Relaxed structures: GdZn2Ge2

Superlattices of GdZn2Ge2 and GdZn2Si2 were built with (100) interfaces. Each has n planes of Ge and then n of Si, and n was varied. Each stands free: its atoms and lattice relaxed, so the two kinds of layer share one in-plane lattice. The two pure crystals are given unstrained, in the same structure.

GdZn2Si2 (I4/mmm), spin-polarized, relaxed in PBEsol (VASP):
{"group": "I4/mmm", "cell": {"a": 3.988, "c": 10.72}, "sites": [["Gd", "2a", 0, 0, 0], ["Si", "4e", 0, 0, 0.3902], ["Zn", "4d", 0, 0.5, 0.25]]}
